Monoclinic Ti2MoFe from first principles

The starting structure is that of NbRe (Cmmm), with Re replaced by equal parts of Mo and Fe and Nb replaced by Ti in one ordered arrangement.

PBE: plane-wave DFT (Quantum ESPRESSO), gave the structure
MACE-MPA-0: machine-learned potential, relaxed for itself

Computing times, on virtual CPUs of a shared server
Method | k-points | One run
PBE (Quantum ESPRESSO) | 15×10×8 | 2.5 min on 16 CPUs
MACE-MPA-0 | n/a | under 1 s on 1 CPU
One run is the wall time to compute the 4-atom cell from scratch, at fixed geometry with those k-points, plus any analysis of its bands, orbitals and charges, which differs between methods.

The density of states is a broadened average over interpolated bands, and can be 20% or more from the value at the Fermi level itself. The Fermi velocity is from interpolated bands, which at times puts it 10 to 20% too low. Bulk Ti2MoFe was computed with parallel spins. At its relaxed geometry under PBE, one antiparallel start ends within 15 meV per magnetic atom, so the true order is left open. The k-mesh alone can make changes of about 3% in the density of states, so its trend here is hardly resolved.

Property | Method and value
Formation energy (eV/atom) | PBE gives −0.053, MACE-MPA-0 gives −0.080
Spin moment per atom (μB) | PBE gives 0.10
Volume per atom (Å³) | PBE gives 14.56, MACE-MPA-0 gives 14.76
Bulk modulus (GPa) | MACE-MPA-0 gives 183
Density of states at E_F (states/eV per atom) | PBE gives 1.12
Mean Fermi velocity (10⁵ m/s) | PBE gives 3.1

It has no band gap in PBE, and the states at the Fermi level are mainly Ti d and Fe d.

At 0 K, MACE-MPA-0 finds no imaginary vibration in a supercell of 64 atoms.

data_Ti2MoFe
_symmetry_space_group_name_H-M 'P2/m'
_symmetry_Int_Tables_number 10
_cell_length_a 2.766
_cell_length_b 4.136
_cell_length_c 5.141
_cell_angle_alpha 90
_cell_angle_beta 98.02
_cell_angle_gamma 90
loop_
_atom_site_label
_atom_site_fract_x
_atom_site_fract_y
_atom_site_fract_z
Ti1 0.2495 0 0.2407
Fe1 0.5 0.5 0
Mo1 0 0.5 0.5